Relaxed structures: SnGe3S4

One point defect at a time was put into SnGe3S4: Sn-on-Ge antisite (site 3 of 3); Ge-on-Sn antisite. The perfect cell has 32 atoms. Its lattice was held, and the atoms relaxed.

A neutral Sn-on-Ge antisite (site 3 of 3) in SnGe3S4 (Pm), 32-atom cell, relaxed in rev-vdW-DF2 (VASP):
32
Lattice="8.6149 0 -0.0136 4.3075 -7.5296 -0.0068 -4.2919 0 -10.7693" pbc="T T T"
Sn 6.948 -7.527 -9.572
Sn 6.948 -3.768 -9.572
Sn 2.633 -3.755 -9.53
Sn -1.675 -0.01 -9.523
S 0.143 -5.647 -9.169
S 4.447 -5.647 -9.105
S 0.153 -1.894 -9.105
S 4.46 -1.87 -9.111
S 6.475 -7.509 -6.92
S 6.475 -3.786 -6.92
S 2.251 -3.673 -6.895
S -2.057 -0.092 -6.889
Ge 4.855 -5.647 -6.7
Ge 0.585 -1.861 -6.687
Ge 4.893 -1.904 -6.694
Sn 9.12 -5.647 -6.54
Ge 3.749 -3.756 -4.091
Ge 8.012 -3.753 -4.072
Ge -0.558 -0.009 -4.084
Ge 3.704 -0.011 -4.065
S 2.163 -5.647 -3.775
S 6.426 -5.647 -3.779
S 2.123 -1.892 -3.776
S 6.431 -1.873 -3.783
S 8.605 -7.524 -1.662
S 4.298 -3.758 -1.663
S 8.605 -3.77 -1.662
S -0.009 -0.007 -1.656
Ge 5.888 -5.647 -1.398
Ge 10.202 -5.647 -1.419
Ge 1.589 -1.885 -1.4
Ge 5.896 -1.879 -1.407

A neutral Ge-on-Sn antisite in SnGe3S4 (Pm), 32-atom cell, relaxed in rev-vdW-DF2 (VASP):
32
Lattice="8.6149 0 -0.0136 4.3075 -7.5296 -0.0068 -4.2919 0 -10.7693" pbc="T T T"
Sn 6.938 -3.747 -9.556
Sn 2.672 0 -9.559
Sn 2.63 -3.783 -9.549
Ge -1.596 0 -9.328
S 4.369 -5.726 -9.085
S 0.163 -5.633 -9.115
S 4.47 -1.896 -9.122
S 0.061 -1.803 -9.079
S 6.471 -3.789 -6.923
S 2.163 -3.741 -6.916
S -2.117 0 -6.931
S 2.179 0 -6.909
Ge 4.876 -5.664 -6.672
Ge 0.566 -5.636 -6.712
Ge 0.568 -1.866 -6.665
Ge 4.874 -1.893 -6.719
Ge 3.736 -3.769 -4.081
Ge 8.043 -3.761 -4.088
Ge -0.563 0 -4.071
Ge 3.738 0 -4.083
S 2.138 -5.652 -3.788
S 6.446 -5.644 -3.781
S 2.138 -1.886 -3.774
S 6.445 -1.878 -3.794
S 4.31 -3.773 -1.663
S 8.618 -3.757 -1.669
S 0.005 0 -1.653
S 4.282 0 -1.661
Ge 5.922 -5.658 -1.401
Ge 10.195 -5.653 -1.43
Ge 1.614 -1.871 -1.394
Ge 5.888 -1.877 -1.423
